Relaxed structures from a DFT study of Y on Ga's site in Ga2O3 (R-3c)

They can include metastable forms and reference structures, such as a clean host or a free molecule. Learned potentials proposed many of the starting structures, and made any amorphous part.

A periodic cell (Ga31O48Y), relaxed in r2SCAN:
80
Lattice="-4.9855 -8.6352 0 -9.971 0 0 -4.9855 -2.8784 -8.9624" pbc="T T T"
Ga -14.959 -8.634 -8.667
Ga -9.976 -8.559 -8.702
Ga -7.543 -4.356 -8.702
Ga -12.398 -4.35 -8.702
O -8.859 -9.838 -7.878
O -9.197 -7.026 -7.854
O -11.461 -5.792 -7.856
O -14.06 -4.681 -7.876
O -9.258 -4.445 -7.854
O -6.995 -2.748 -7.878
O -14.031 -10.05 -7.824
O -11.697 -8.78 -7.838
O -16.649 -8.724 -7.824
O -14.194 -7.122 -7.823
O -6.488 -5.736 -7.837
O -11.73 -2.745 -7.837
Y -4.988 -2.883 -7.216
Ga -12.456 -7.206 -7.016
Ga -7.475 -7.181 -7.015
Ga -9.986 -2.877 -7.015
Ga -12.525 -10.059 -6.404
Ga -17.411 -10.027 -6.405
Ga -14.939 -5.816 -6.403
Ga -9.972 -5.755 -6.428
O -15.7 -10.202 -5.58
O -13.233 -8.494 -5.58
O -8.237 -8.487 -5.582
O -15.945 -7.21 -5.58
O -10.951 -7.194 -5.601
O -13.205 -5.898 -5.583
O -8.236 -5.885 -5.602
O -10.732 -4.19 -5.604
O -8.477 -2.887 -5.582
O -10.799 -10.17 -5.542
O -5.737 -4.267 -5.539
O -13.382 -2.833 -5.541
Ga -14.959 -8.635 -4.757
Ga -9.985 -8.629 -4.773
Ga -12.458 -4.309 -4.772
Ga -7.478 -4.329 -4.771
Ga -12.465 -7.184 -4.179
Ga -7.489 -7.198 -4.178
Ga -9.965 -2.884 -4.179
Ga -4.986 -2.875 -4.208
O -9.227 -7.317 -3.365
O -11.7 -5.617 -3.365
O -8.99 -4.329 -3.365
O -3.998 -4.304 -3.367
O -6.717 -3.02 -3.366
O -4.245 -1.303 -3.366
O -11.508 -8.619 -3.333
O -6.498 -8.633 -3.348
O -14.202 -7.324 -3.347
O -6.724 -5.651 -3.332
O -11.686 -2.991 -3.332
O -9.218 -1.306 -3.347
Ga -9.973 -5.755 -2.537
Ga -4.972 -5.749 -2.546
Ga -7.482 -1.455 -2.548
Ga -2.506 -1.427 -2.546
Ga -14.957 -8.634 -1.951
Ga -9.991 -8.627 -1.965
Ga -12.452 -4.304 -1.964
Ga -7.476 -4.336 -1.963
O -8.263 -8.769 -1.166
O -13.435 -5.731 -1.164
O -8.22 -2.771 -1.166
O -13.242 -8.758 -1.069
O -10.73 -7.062 -1.124
O -5.739 -7.09 -1.069
O -8.464 -5.76 -1.123
O -10.725 -4.45 -1.125
O -5.737 -4.444 -1.135
O -3.256 -2.747 -1.134
O -10.935 -1.422 -1.068
O -5.967 -1.445 -1.134
Ga -12.451 -7.152 -0.304
Ga -7.524 -7.205 -0.305
Ga -9.943 -2.912 -0.303
Ga -4.986 -2.878 -0.306

A periodic cell (Ga31O48Y, charge +2), relaxed in r2SCAN:
80
Lattice="-4.9855 -8.6352 0 -9.971 0 0 -4.9855 -2.8784 -8.9624" pbc="T T T"
Ga -14.941 -8.555 -8.657
Ga -9.971 -8.557 -8.702
Ga -7.569 -4.357 -8.721
Ga -12.247 -4.261 -8.696
O -8.831 -9.875 -7.905
O -16.642 -8.629 -7.88
O -9.17 -7.024 -7.876
O -11.447 -5.791 -7.866
O -9.263 -4.459 -7.862
O -7.157 -2.736 -7.865
O -11.577 -2.637 -7.94
O -14.053 -9.955 -7.805
O -11.686 -8.777 -7.816
O -14.188 -6.914 -7.807
O -6.4 -5.639 -7.796
Y -5.158 -2.826 -7.413
O -13.529 -4.234 -7.163
Ga -12.439 -7.196 -6.998
Ga -7.459 -7.13 -7.012
Ga -9.925 -2.86 -7.02
Ga -17.334 -9.962 -6.588
Ga -12.555 -10.043 -6.386
Ga -9.974 -5.774 -6.443
Ga -14.955 -5.825 -6.252
O -13.288 -3.248 -6.045
O -15.748 -10.221 -5.586
O -10.767 -10.241 -5.601
O -13.261 -8.515 -5.563
O -8.22 -8.548 -5.615
O -15.963 -7.237 -5.554
O -10.945 -7.223 -5.607
O -8.239 -5.915 -5.609
O -10.72 -4.223 -5.597
O -5.778 -4.227 -5.551
O -8.502 -2.882 -5.563
O -13.215 -5.999 -5.494
Ga -9.968 -8.67 -4.827
Ga -7.538 -4.358 -4.757
Ga -14.985 -8.676 -4.736
Ga -12.4 -4.443 -4.727
Ga -12.478 -7.255 -4.154
Ga -7.494 -7.229 -4.171
Ga -9.991 -2.9 -4.19
Ga -5.145 -2.931 -4.173
O -4.257 -1.393 -3.495
O -9.233 -7.36 -3.389
O -4.016 -4.294 -3.433
O -11.735 -3.001 -3.38
O -11.508 -8.672 -3.341
O -6.512 -8.665 -3.32
O -14.227 -7.353 -3.31
O -11.716 -5.656 -3.343
O -6.745 -5.662 -3.325
O -9.016 -4.333 -3.336
O -6.813 -3.03 -3.324
O -9.261 -1.333 -3.313
Ga -4.99 -5.748 -2.559
Ga -2.584 -1.438 -2.615
Ga -9.972 -5.788 -2.548
Ga -7.531 -1.444 -2.514
Ga -10.009 -8.619 -1.989
Ga -12.471 -4.309 -1.98
Ga -14.971 -8.622 -1.943
Ga -7.498 -4.31 -1.926
O -8.273 -8.791 -1.216
O -10.717 -7.037 -1.168
O -13.465 -5.719 -1.195
O -5.738 -4.448 -1.151
O -3.223 -2.733 -1.153
O -5.939 -1.467 -1.171
O -8.482 -5.722 -1.094
O -10.748 -4.443 -1.144
O -13.238 -8.765 -1.028
O -5.756 -7.12 -0.997
O -8.238 -2.711 -1.028
O -10.831 -1.34 -0.87
Ga -12.436 -7.121 -0.378
Ga -10.001 -2.95 -0.356
Ga -7.571 -7.198 -0.307
Ga -4.97 -2.899 -0.311

A periodic cell (Ga31O48Y, charge +1, atomic moments summing to 0.9 μB), relaxed in r2SCAN:
80
Lattice="-4.9855 -8.6352 0 -9.971 0 0 -4.9855 -2.8784 -8.9624" pbc="T T T"
Ga -14.955 -8.635 -8.692
Ga -9.982 -8.546 -8.705
Ga -12.397 -4.354 -8.703
Ga -7.548 -4.36 -8.705
O -8.849 -9.824 -7.882
O -9.197 -7.025 -7.855
O -11.46 -5.792 -7.857
O -14.063 -4.683 -7.872
O -9.258 -4.446 -7.854
O -7.002 -2.738 -7.878
O -14.033 -10.056 -7.821
O -11.701 -8.78 -7.837
O -16.65 -8.728 -7.817
O -14.201 -7.129 -7.821
O -6.489 -5.734 -7.836
O -11.735 -2.743 -7.834
Y -4.979 -2.88 -7.21
Ga -12.455 -7.202 -7.017
Ga -7.481 -7.169 -7.01
Ga -9.989 -2.89 -7.009
Ga -12.522 -10.052 -6.39
Ga -17.396 -10.033 -6.387
Ga -14.94 -5.821 -6.405
Ga -9.974 -5.755 -6.427
O -15.689 -10.203 -5.58
O -13.237 -8.49 -5.583
O -8.235 -8.49 -5.587
O -15.948 -7.213 -5.582
O -10.954 -7.196 -5.602
O -13.206 -5.9 -5.584
O -8.237 -5.885 -5.6
O -10.732 -4.191 -5.601
O -8.473 -2.887 -5.587
O -10.794 -10.173 -5.542
O -5.736 -4.265 -5.541
O -13.381 -2.833 -5.538
Ga -14.959 -8.635 -4.751
Ga -9.982 -8.627 -4.77
Ga -12.455 -4.316 -4.772
Ga -7.484 -4.328 -4.767
Ga -12.466 -7.185 -4.177
Ga -7.489 -7.196 -4.175
Ga -9.963 -2.885 -4.176
Ga -4.989 -2.873 -4.191
O -9.227 -7.32 -3.365
O -11.702 -5.617 -3.363
O -8.989 -4.328 -3.364
O -3.995 -4.305 -3.372
O -6.72 -3.02 -3.367
O -4.242 -1.302 -3.367
O -11.507 -8.622 -3.337
O -6.497 -8.633 -3.346
O -14.203 -7.325 -3.346
O -6.721 -5.65 -3.333
O -11.686 -2.99 -3.333
O -9.217 -1.307 -3.349
Ga -4.969 -5.746 -2.551
Ga -9.971 -5.755 -2.547
Ga -7.482 -1.457 -2.547
Ga -2.506 -1.426 -2.544
Ga -14.956 -8.64 -1.954
Ga -9.988 -8.629 -1.964
Ga -12.457 -4.302 -1.962
Ga -7.475 -4.332 -1.964
O -8.262 -8.765 -1.162
O -13.435 -5.735 -1.163
O -8.224 -2.772 -1.161
O -13.246 -8.764 -1.068
O -10.73 -7.061 -1.127
O -5.734 -7.093 -1.063
O -8.465 -5.759 -1.126
O -10.726 -4.45 -1.126
O -5.735 -4.444 -1.139
O -3.258 -2.745 -1.137
O -10.938 -1.418 -1.064
O -5.969 -1.442 -1.135
Ga -12.449 -7.168 -0.323
Ga -7.52 -7.197 -0.318
Ga -9.951 -2.907 -0.308
Ga -4.987 -2.874 -0.309

A periodic cell (Ga75O114Y), relaxed in r2SCAN:
190
Lattice="7.4783 10.0743 4.4812 12.4638 -1.4392 -4.4812 -4.9855 11.5135 -4.4812" pbc="T T T"
O 8.363 8.276 -7.873
O 5.479 10.206 -7.873
O 8.591 11.738 -7.873
Y 7.477 10.074 -7.218
Ga 7.491 7.135 -6.399
Ga 4.927 11.531 -6.399
Ga 10.014 11.554 -6.399
O 9.219 4.436 -5.589
O 6.489 5.731 -5.59
O 11.484 5.76 -5.603
O 4.226 7.06 -5.598
O 9.229 7.055 -5.584
O 1.739 8.76 -5.603
O 11.713 8.764 -5.598
O 3.988 10.066 -5.584
O 1.725 11.383 -5.589
O 11.732 11.388 -5.59
O 4.212 13.101 -5.59
O 9.216 13.099 -5.584
O 6.493 14.397 -5.598
O 11.488 14.401 -5.589
O 9.21 15.7 -5.603
O 6.726 8.694 -5.54
O 9.048 10.112 -5.539
O 6.659 11.415 -5.539
Ga 7.483 4.308 -4.766
Ga 12.468 4.345 -4.777
Ga 0.021 8.615 -4.777
Ga 4.983 8.62 -4.758
Ga 9.983 8.639 -4.758
Ga 2.482 12.952 -4.766
Ga 7.467 12.961 -4.758
Ga 12.468 12.961 -4.766
Ga 9.943 17.26 -4.777
Ga 12.456 1.517 -4.216
Ga 4.983 5.749 -4.181
Ga 9.968 5.757 -4.18
Ga -2.421 10.04 -4.216
Ga 2.494 10.075 -4.18
Ga 7.478 10.074 -4.189
Ga 12.47 10.076 -4.181
Ga 4.979 14.396 -4.181
Ga 9.971 14.389 -4.18
Ga 12.398 18.663 -4.216
O 8.231 3.014 -3.355
O 13.228 3.052 -3.364
O 5.966 4.313 -3.354
O 10.949 4.318 -3.361
O 3.248 5.628 -3.359
O 8.23 5.63 -3.356
O 13.218 5.642 -3.362
O 0.769 7.318 -3.362
O 10.726 7.326 -3.355
O -1.478 8.604 -3.364
O 3.473 8.634 -3.355
O 13.443 8.634 -3.359
O 0.757 9.945 -3.361
O 3.253 11.643 -3.356
O 13.222 11.645 -3.354
O 10.949 12.947 -3.356
O 0.987 12.951 -3.355
O 3.245 14.263 -3.354
O 8.233 14.261 -3.354
O 13.214 14.256 -3.355
O 5.742 15.96 -3.359
O 10.726 15.958 -3.361
O 8.445 17.261 -3.362
O 10.683 18.565 -3.364
O 8.393 0.044 -3.338
O 10.733 1.302 -3.349
O 5.73 7.309 -3.336
O 8.463 8.64 -3.348
O 5.743 9.937 -3.348
O 10.745 9.942 -3.336
O -1.747 11.641 -3.349
O 8.227 11.644 -3.348
O 5.958 12.969 -3.336
O -1.666 14.296 -3.338
O 15.706 15.881 -3.338
O 13.447 17.279 -3.348
Ga 4.977 2.887 -2.526
Ga 9.97 2.88 -2.532
Ga 14.964 2.886 -2.536
Ga -2.491 7.184 -2.536
Ga 2.498 7.197 -2.53
Ga 7.476 7.2 -2.533
Ga 12.458 7.199 -2.53
Ga 0.001 11.512 -2.532
Ga 4.99 11.511 -2.533
Ga 9.967 11.509 -2.533
Ga 14.952 11.502 -2.526
Ga 2.504 15.832 -2.526
Ga 7.476 15.824 -2.53
Ga 12.461 15.829 -2.532
Ga 9.959 20.151 -2.536
Ga 2.5 4.333 -1.955
Ga 14.937 8.633 -1.955
Ga 4.995 17.255 -1.955
Ga 4.982 0.005 -1.944
Ga 7.478 4.323 -1.941
Ga 12.459 4.321 -1.948
Ga 0.005 8.636 -1.948
Ga 4.988 8.635 -1.937
Ga 9.968 8.637 -1.937
Ga 2.497 12.948 -1.941
Ga 7.476 12.948 -1.937
Ga 12.457 12.949 -1.941
Ga 17.444 12.947 -1.944
Ga 0.006 17.268 -1.944
Ga 9.969 17.264 -1.948
O 1.518 2.905 -1.158
O 16.666 8.496 -1.158
O 4.249 18.819 -1.157
O 4.234 1.574 -1.112
O 6.498 2.882 -1.113
O -0.754 4.202 -1.122
O 4.233 4.197 -1.121
O 9.214 4.192 -1.119
O 1.739 5.896 -1.121
O 6.722 5.889 -1.112
O 11.703 5.885 -1.123
O 16.678 5.88 -1.122
O 4.005 7.199 -1.112
O 8.988 7.199 -1.114
O 13.964 7.193 -1.121
O 1.737 8.508 -1.123
O 6.722 8.505 -1.111
O 11.702 8.503 -1.113
O 4.232 10.203 -1.115
O 9.214 10.204 -1.11
O 14.188 10.201 -1.121
O 1.516 11.511 -1.119
O 6.496 11.512 -1.11
O 11.479 11.511 -1.112
O 16.46 11.514 -1.112
O 4.232 12.82 -1.112
O 9.212 12.819 -1.114
O 14.195 12.82 -1.114
O 1.739 14.518 -1.114
O 6.724 14.517 -1.113
O 11.703 14.518 -1.119
O 4.011 15.822 -1.121
O 8.992 15.828 -1.123
O 1.739 17.132 -1.112
O 6.728 17.131 -1.121
O 6.508 20.138 -1.122
Ga 2.509 1.482 -0.296
Ga 4.985 5.763 -0.291
Ga 9.97 5.759 -0.296
Ga 2.495 10.072 -0.296
Ga 7.477 10.074 -0.296
Ga 12.456 10.07 -0.291
Ga 17.402 10.066 -0.297
Ga 4.991 14.387 -0.291
Ga 9.967 14.389 -0.296
Ga 2.522 18.672 -0.297
Ga 5.016 2.896 0.302
Ga 2.491 7.197 0.296
Ga 7.479 7.193 0.299
Ga 12.462 7.194 0.296
Ga 4.982 11.513 0.298
Ga 9.972 11.515 0.299
Ga 14.924 11.531 0.302
Ga 2.492 15.794 0.302
Ga 7.479 15.83 0.296
O 5.759 4.465 1.125
O 3.48 5.765 1.125
O 8.461 5.753 1.118
O 5.746 7.078 1.137
O 10.731 7.064 1.112
O 3.244 8.762 1.112
O 8.231 8.766 1.128
O 13.208 8.766 1.125
O 5.968 10.075 1.128
O 10.937 10.072 1.136
O 3.244 11.383 1.118
O 8.233 11.38 1.128
O 13.194 11.39 1.125
O 5.749 13.071 1.136
O 10.728 13.086 1.118
O 3.479 14.366 1.125
O 8.458 14.396 1.112
O 5.745 15.69 1.125
Ga 4.977 8.645 1.942
Ga 9.965 8.623 1.942
Ga 7.49 12.953 1.942
Ga 7.478 10.074 2.525
O 6.514 8.646 3.411
O 9.196 9.952 3.41
O 6.723 11.622 3.41

A periodic cell (Ga75O114Y, charge +2), relaxed in r2SCAN:
190
Lattice="7.4783 10.0743 4.4812 12.4638 -1.4392 -4.4812 -4.9855 11.5135 -4.4812" pbc="T T T"
O 5.312 10.209 -7.86
O 8.629 11.726 -7.91
Y 7.313 10.149 -7.416
O 8.907 8.729 -7.184
Ga 10.111 11.631 -6.592
Ga 4.889 11.543 -6.387
Ga 7.472 7.131 -6.257
O 9.163 9.694 -6.056
O 9.204 4.435 -5.599
O 6.476 5.715 -5.571
O 11.49 5.769 -5.603
O 4.227 7.058 -5.623
O 6.703 8.742 -5.567
O 1.752 8.766 -5.623
O 11.736 8.755 -5.601
O 3.975 10.076 -5.577
O 1.729 11.402 -5.591
O 6.706 11.364 -5.601
O 11.712 11.395 -5.61
O 4.221 13.11 -5.577
O 9.24 13.052 -5.627
O 6.505 14.384 -5.6
O 11.489 14.406 -5.607
O 9.214 15.695 -5.612
O 9.222 6.976 -5.501
Ga 12.472 4.352 -4.786
Ga 0.053 8.609 -4.79
Ga 4.939 8.609 -4.767
Ga 7.492 12.932 -4.799
Ga 2.485 12.969 -4.761
Ga 12.473 12.97 -4.777
Ga 9.939 17.266 -4.787
Ga 7.478 4.293 -4.747
Ga 10.055 8.521 -4.705
Ga 12.46 1.537 -4.229
Ga 4.974 5.744 -4.173
Ga 7.353 10.036 -4.163
Ga -2.259 10.142 -4.225
Ga 2.501 10.096 -4.19
Ga 12.46 10.086 -4.196
Ga 5.004 14.402 -4.176
Ga 9.981 14.389 -4.198
Ga 12.376 18.652 -4.225
Ga 9.959 5.707 -4.149
O 8.254 11.568 -3.468
O -1.578 11.758 -3.457
O 8.235 3.016 -3.353
O 13.231 3.058 -3.373
O 5.967 4.32 -3.355
O 10.952 4.296 -3.357
O 3.239 5.643 -3.379
O 13.209 5.641 -3.364
O 0.773 7.323 -3.378
O 5.733 7.321 -3.354
O -1.453 8.627 -3.372
O 3.467 8.639 -3.364
O 8.451 8.649 -3.409
O 13.425 8.649 -3.365
O 10.695 9.938 -3.417
O 0.778 9.952 -3.369
O 3.251 11.663 -3.351
O 13.211 11.66 -3.374
O 5.981 12.944 -3.356
O 1.017 13.002 -3.358
O 10.953 12.954 -3.371
O 8.239 14.236 -3.379
O 13.231 14.294 -3.358
O -1.653 14.376 -3.407
O 10.746 15.969 -3.388
O 8.441 17.255 -3.379
O 10.666 18.558 -3.38
O 8.352 0.079 -3.337
O 10.744 1.278 -3.337
O 8.221 5.624 -3.331
O 10.719 7.294 -3.317
O 5.683 9.947 -3.336
O 3.275 14.287 -3.342
O 5.737 15.971 -3.349
O 15.719 16.081 -3.325
O 13.527 17.349 -3.309
Ga 4.969 2.901 -2.559
Ga 14.963 2.93 -2.553
Ga 9.953 11.51 -2.564
Ga 9.954 20.157 -2.553
Ga 9.97 2.867 -2.525
Ga -2.462 7.212 -2.516
Ga 2.495 7.209 -2.546
Ga 7.47 7.205 -2.527
Ga 12.468 7.2 -2.521
Ga 0.078 11.534 -2.538
Ga 4.971 11.537 -2.513
Ga 14.942 11.524 -2.539
Ga 2.512 15.843 -2.53
Ga 7.476 15.82 -2.548
Ga 12.467 15.847 -2.528
Ga 5.008 0.029 -1.973
Ga 2.505 4.36 -1.988
Ga 0.021 8.642 -1.962
Ga 14.915 8.654 -1.965
Ga 7.456 12.969 -1.955
Ga 12.444 12.956 -1.95
Ga -0.006 17.273 -1.975
Ga 9.962 17.263 -1.968
Ga 7.487 4.334 -1.929
Ga 12.451 4.323 -1.946
Ga 4.975 8.649 -1.937
Ga 9.96 8.641 -1.921
Ga 2.512 12.988 -1.94
Ga 17.444 12.958 -1.942
Ga 5 17.3 -1.927
O 4.257 1.614 -1.169
O 1.51 2.931 -1.191
O 4.238 4.222 -1.153
O 16.674 8.486 -1.196
O 11.459 11.501 -1.151
O 9.191 12.808 -1.156
O 8.986 15.826 -1.151
O 6.547 20.143 -1.157
O 6.512 2.898 -1.119
O -0.753 4.205 -1.128
O 9.222 4.199 -1.109
O 1.739 5.907 -1.133
O 6.725 5.911 -1.099
O 11.701 5.889 -1.11
O 16.714 5.904 -1.131
O 4.009 7.213 -1.117
O 8.98 7.213 -1.106
O 13.963 7.2 -1.13
O 1.743 8.52 -1.136
O 6.722 8.524 -1.119
O 11.693 8.511 -1.118
O 4.232 10.22 -1.099
O 9.198 10.204 -1.128
O 14.181 10.217 -1.138
O 1.518 11.542 -1.124
O 6.502 11.52 -1.118
O 16.452 11.527 -1.124
O 4.239 12.846 -1.104
O 14.183 12.827 -1.123
O 1.747 14.547 -1.112
O 6.711 14.531 -1.125
O 11.697 14.523 -1.131
O 3.999 15.882 -1.079
O 1.714 17.133 -1.115
O 6.73 17.145 -1.124
O 4.244 18.893 -1.027
Ga 2.534 1.533 -0.39
Ga 4.982 5.777 -0.313
Ga 9.968 5.763 -0.283
Ga 2.482 10.092 -0.307
Ga 7.472 10.086 -0.295
Ga 12.452 10.078 -0.309
Ga 17.36 10.078 -0.309
Ga 4.985 14.417 -0.286
Ga 9.956 14.387 -0.33
Ga 2.482 18.624 -0.342
Ga 5.046 2.927 0.266
Ga 2.47 7.207 0.269
Ga 7.477 7.211 0.302
Ga 12.456 7.197 0.303
Ga 4.978 11.528 0.307
Ga 9.968 11.52 0.273
Ga 14.907 11.549 0.292
Ga 2.501 15.842 0.32
Ga 7.474 15.841 0.282
O 5.77 4.5 1.11
O 3.487 5.801 1.113
O 10.715 7.08 1.139
O 3.197 8.776 1.088
O 13.206 8.775 1.105
O 10.928 10.089 1.128
O 3.236 11.4 1.112
O 8.23 11.385 1.134
O 13.178 11.403 1.095
O 5.747 13.08 1.145
O 10.715 13.099 1.082
O 3.473 14.41 1.129
O 8.455 14.409 1.083
O 5.739 15.713 1.124
O 8.465 5.794 1.161
O 5.761 7.129 1.172
O 8.224 8.775 1.164
O 5.969 10.077 1.158
Ga 4.897 8.669 1.874
Ga 9.97 8.654 1.942
Ga 7.495 12.98 1.921
Ga 7.488 10.091 2.529
O 9.222 9.968 3.444
O 6.726 11.601 3.47
O 6.678 8.762 3.683

A periodic cell (Ga31O48Y, charge +2), relaxed in HSE06:
80
Lattice="-4.9855 -8.6352 0 -9.971 0 0 -4.9855 -2.8784 -8.9624" pbc="T T T"
Ga -14.939 -8.562 -8.654
Ga -9.981 -8.55 -8.701
Ga -7.554 -4.359 -8.723
Ga -12.242 -4.251 -8.691
O -8.831 -9.875 -7.919
O -16.639 -8.618 -7.875
O -9.173 -7.022 -7.877
O -11.442 -5.777 -7.858
O -9.249 -4.455 -7.863
O -7.149 -2.731 -7.875
O -11.571 -2.633 -7.939
O -14.051 -9.962 -7.809
O -11.69 -8.763 -7.81
O -14.189 -6.923 -7.8
O -6.41 -5.655 -7.786
Y -5.156 -2.813 -7.387
O -13.542 -4.213 -7.163
Ga -12.437 -7.186 -7.002
Ga -7.465 -7.123 -7.015
Ga -9.923 -2.864 -7.029
Ga -17.317 -9.946 -6.602
Ga -12.563 -10.037 -6.385
Ga -9.976 -5.768 -6.437
Ga -14.965 -5.835 -6.243
O -13.285 -3.283 -6.077
O -15.747 -10.22 -5.588
O -10.774 -10.234 -5.606
O -8.219 -8.554 -5.618
O -13.265 -8.519 -5.555
O -10.949 -7.22 -5.608
O -8.242 -5.917 -5.607
O -10.718 -4.224 -5.593
O -5.786 -4.232 -5.55
O -8.501 -2.884 -5.57
O -15.96 -7.243 -5.541
O -13.222 -5.997 -5.499
Ga -9.968 -8.668 -4.843
Ga -7.544 -4.363 -4.764
Ga -14.983 -8.687 -4.729
Ga -12.398 -4.452 -4.733
Ga -7.489 -7.234 -4.164
Ga -9.989 -2.903 -4.188
Ga -5.157 -2.938 -4.173
Ga -12.485 -7.259 -4.148
O -4.27 -1.397 -3.515
O -9.231 -7.362 -3.39
O -4.019 -4.294 -3.441
O -11.735 -2.999 -3.378
O -11.515 -8.673 -3.337
O -6.517 -8.676 -3.311
O -14.23 -7.357 -3.3
O -11.714 -5.657 -3.345
O -6.742 -5.665 -3.322
O -9.014 -4.339 -3.342
O -6.815 -3.028 -3.323
O -9.263 -1.338 -3.305
Ga -9.971 -5.787 -2.558
Ga -4.985 -5.745 -2.565
Ga -2.615 -1.438 -2.646
Ga -7.534 -1.445 -2.512
Ga -10.017 -8.612 -1.984
Ga -12.464 -4.305 -1.978
Ga -14.977 -8.628 -1.92
Ga -7.494 -4.312 -1.919
O -8.278 -8.793 -1.223
O -10.727 -7.035 -1.175
O -13.462 -5.711 -1.2
O -3.217 -2.729 -1.162
O -5.933 -1.462 -1.165
O -8.479 -5.726 -1.093
O -10.741 -4.439 -1.144
O -5.735 -4.44 -1.148
O -13.227 -8.767 -1.03
O -5.757 -7.116 -0.991
O -8.232 -2.717 -1.027
O -10.793 -1.331 -0.81
Ga -12.449 -7.122 -0.403
Ga -7.566 -7.201 -0.314
Ga -9.992 -2.955 -0.349
Ga -4.963 -2.892 -0.312

A periodic cell (Ga31O48Y), relaxed in HSE06:
80
Lattice="-4.9855 -8.6352 0 -9.971 0 0 -4.9855 -2.8784 -8.9624" pbc="T T T"
Ga -14.958 -8.634 -8.66
Ga -9.979 -8.563 -8.699
Ga -7.538 -4.357 -8.699
Ga -12.399 -4.345 -8.7
O -8.867 -9.855 -7.881
O -9.199 -7.029 -7.851
O -11.463 -5.788 -7.853
O -14.072 -4.664 -7.881
O -9.254 -4.446 -7.851
O -6.976 -2.746 -7.881
O -14.033 -10.053 -7.822
O -11.697 -8.777 -7.833
O -16.65 -8.722 -7.822
O -14.192 -7.122 -7.821
O -6.489 -5.737 -7.833
O -11.73 -2.746 -7.833
Y -4.988 -2.88 -7.208
Ga -12.456 -7.206 -7.019
Ga -7.474 -7.18 -7.019
Ga -9.988 -2.879 -7.019
Ga -12.528 -10.059 -6.404
Ga -17.408 -10.026 -6.404
Ga -14.939 -5.818 -6.403
Ga -9.973 -5.755 -6.426
O -15.701 -10.201 -5.581
O -13.232 -8.497 -5.58
O -8.238 -8.49 -5.583
O -15.943 -7.209 -5.579
O -10.951 -7.196 -5.602
O -13.206 -5.895 -5.583
O -8.236 -5.884 -5.603
O -10.733 -4.191 -5.602
O -8.475 -2.887 -5.583
O -10.795 -10.173 -5.548
O -5.738 -4.261 -5.549
O -13.387 -2.837 -5.548
Ga -14.958 -8.635 -4.762
Ga -9.985 -8.631 -4.775
Ga -12.457 -4.308 -4.774
Ga -7.477 -4.329 -4.774
Ga -12.464 -7.184 -4.179
Ga -7.489 -7.198 -4.179
Ga -9.965 -2.883 -4.179
Ga -4.987 -2.877 -4.202
O -6.498 -8.633 -3.351
O -9.228 -7.317 -3.367
O -11.699 -5.616 -3.367
O -8.99 -4.33 -3.368
O -3.997 -4.303 -3.369
O -6.716 -3.02 -3.369
O -4.247 -1.305 -3.368
O -11.507 -8.621 -3.331
O -14.201 -7.323 -3.35
O -6.723 -5.65 -3.33
O -11.686 -2.99 -3.329
O -9.218 -1.305 -3.35
Ga -4.968 -5.748 -2.551
Ga -7.483 -1.458 -2.552
Ga -2.509 -1.424 -2.551
Ga -9.973 -5.755 -2.536
Ga -9.992 -8.628 -1.962
Ga -12.449 -4.303 -1.961
Ga -7.476 -4.337 -1.961
Ga -14.958 -8.634 -1.95
O -8.265 -8.772 -1.168
O -13.437 -5.728 -1.167
O -8.218 -2.772 -1.169
O -13.245 -8.758 -1.07
O -10.736 -7.063 -1.122
O -5.738 -7.093 -1.069
O -8.462 -5.764 -1.121
O -10.72 -4.445 -1.123
O -5.735 -4.446 -1.131
O -3.256 -2.745 -1.129
O -10.934 -1.42 -1.068
O -5.97 -1.446 -1.13
Ga -12.459 -7.154 -0.304
Ga -7.519 -7.21 -0.304
Ga -9.94 -2.904 -0.303
Ga -4.987 -2.878 -0.301

A periodic cell (Ga31O48Y, charge +1, net moment 1 μB), relaxed in HSE06:
80
Lattice="-4.9855 -8.6352 0 -9.971 0 0 -4.9855 -2.8784 -8.9624" pbc="T T T"
Ga -14.898 -8.645 -8.744
Ga -9.963 -8.537 -8.721
Ga -12.401 -4.373 -8.687
Ga -7.536 -4.358 -8.691
O -8.702 -9.761 -7.896
O -11.471 -5.806 -7.852
O -14.091 -4.653 -7.879
O -9.261 -4.451 -7.852
O -6.964 -2.753 -7.864
O -14.039 -10.049 -7.827
O -11.672 -8.786 -7.837
O -14.212 -7.137 -7.831
O -9.209 -7.02 -7.846
O -6.503 -5.742 -7.826
O -11.736 -2.733 -7.849
O -16.589 -8.639 -7.643
Y -4.951 -2.82 -7.255
Ga -12.467 -7.226 -7.018
Ga -9.991 -2.878 -7.034
Ga -7.544 -7.076 -6.937
Ga -12.522 -10.076 -6.401
Ga -14.944 -5.792 -6.419
Ga -10.012 -5.741 -6.423
Ga -17.41 -10.046 -6.312
O -15.696 -10.194 -5.576
O -10.777 -10.167 -5.567
O -13.226 -8.506 -5.587
O -8.244 -8.48 -5.556
O -15.946 -7.208 -5.586
O -10.958 -7.196 -5.593
O -13.217 -5.905 -5.592
O -8.27 -5.868 -5.57
O -10.753 -4.177 -5.609
O -5.745 -4.235 -5.584
O -8.486 -2.885 -5.587
O -13.4 -2.849 -5.558
Ga -14.945 -8.632 -4.759
Ga -9.996 -8.629 -4.761
Ga -12.47 -4.325 -4.777
Ga -7.473 -4.31 -4.784
Ga -12.465 -7.193 -4.191
Ga -9.97 -2.885 -4.185
Ga -4.992 -2.878 -4.225
Ga -7.497 -7.206 -4.143
O -11.702 -5.622 -3.373
O -8.988 -4.327 -3.371
O -3.996 -4.304 -3.387
O -6.714 -3.028 -3.381
O -9.222 -1.312 -3.352
O -4.254 -1.311 -3.37
O -11.517 -8.622 -3.311
O -6.503 -8.641 -3.341
O -14.203 -7.331 -3.349
O -9.241 -7.323 -3.348
O -6.713 -5.66 -3.33
O -11.688 -2.996 -3.329
Ga -9.974 -5.744 -2.579
Ga -4.952 -5.742 -2.575
Ga -7.489 -1.484 -2.562
Ga -2.525 -1.44 -2.545
Ga -14.989 -8.661 -1.97
Ga -9.989 -8.639 -1.958
Ga -12.444 -4.298 -1.972
Ga -7.467 -4.348 -1.969
O -8.264 -8.777 -1.162
O -13.413 -5.74 -1.18
O -8.214 -2.793 -1.168
O -13.289 -8.813 -1.07
O -10.753 -7.06 -1.094
O -8.442 -5.79 -1.14
O -10.718 -4.465 -1.114
O -5.719 -4.453 -1.145
O -3.258 -2.752 -1.129
O -10.948 -1.437 -1.065
O -5.984 -1.444 -1.125
O -5.697 -7.125 -1.014
Ga -12.494 -7.261 -0.437
Ga -7.495 -7.228 -0.294
Ga -9.941 -2.905 -0.309
Ga -4.987 -2.871 -0.308
